Crystal record: Ca3Ga6BiSb2 (C2/m)

This crystal was built from CaIn2Bi (P4/mmm) by replacing 66.7% of the Bi by Sb in an ordered pattern, then replacing In by Ga.

Our DFT code relaxed the cell in PBEsol, with our DFT code's soft PAW datasets, plane waves to 420 eV, Gaussian smearing of 0.1 eV. A copy was also relaxed with the hybrid HSE06 (our DFT code), the machine-learned potential PET-OMat-S and r2SCAN (our DFT code).

Computing times, on virtual CPUs of a shared AMD EPYC server
Method | k-points | One run
PBEsol (our DFT code) | 5×5×4 | 73 s on 1 CPU
TM (VASP) | 5×5×4 | not given
r2SCAN (our DFT code) | 5×5×4 | 61 s on 1 CPU
HISS (our DFT code) | 5×5×4 | 1.8 min on 6 CPUs
HSE06 (our DFT code) | 5×5×4 | 2.1 min on 6 CPUs
PET-OMat-S | n/a | under 1 s on 1 CPU
One run is the wall time to compute the 12-atom cell from scratch, at fixed geometry with those k-points, plus any analysis of its bands, orbitals and charges, which differs between methods.

PBEsol: This metal's shear constants change too much with the k-mesh or smearing to give. HSE06 tends to make a metal's bands too wide and its moments too large, so a GGA is often nearer to measurement. The density of states is a broadened average over interpolated bands, and can be 20% or more from the value at the Fermi level itself.

data_Ca3Ga6BiSb2
_symmetry_space_group_name_H-M 'C2/m'
_symmetry_Int_Tables_number 12
_cell_length_a 10.996
_cell_length_b 6.369
_cell_length_c 7.73
_cell_angle_alpha 90
_cell_angle_beta 90.62
_cell_angle_gamma 90
loop_
_atom_site_label
_atom_site_fract_x
_atom_site_fract_y
_atom_site_fract_z
Ca1 0.3323 0 0.1618
Ca2 0 0 0.5
Ga1 0.0769 0.2329 0.1559
Ga2 0.25 0.25 0.5
Sb1 0.8271 0 0.1717
Bi1 0 0.5 0.5

At 0 K, PBEsol finds a vibration that is very soft or unstable.

Property | PBEsol | HSE06 | PET-OMat-S | r2SCAN
Formation energy (eV/atom) | −0.396 | −0.364 | −0.379 | −0.365
Volume per atom (Å³) | 22.56 | 23.93 | 24.14 | 23.56
Bulk modulus (GPa) | 45 | n/a | n/a | n/a
Density of states within 0.4 eV of E_F (states/eV per atom) | 0.41 | 0.33 | n/a | 0.38
Highest phonon at Γ (cm⁻¹) | 213 | n/a | 193 | 200

It has no band gap in PBEsol. It has none in HISS or HSE06 either.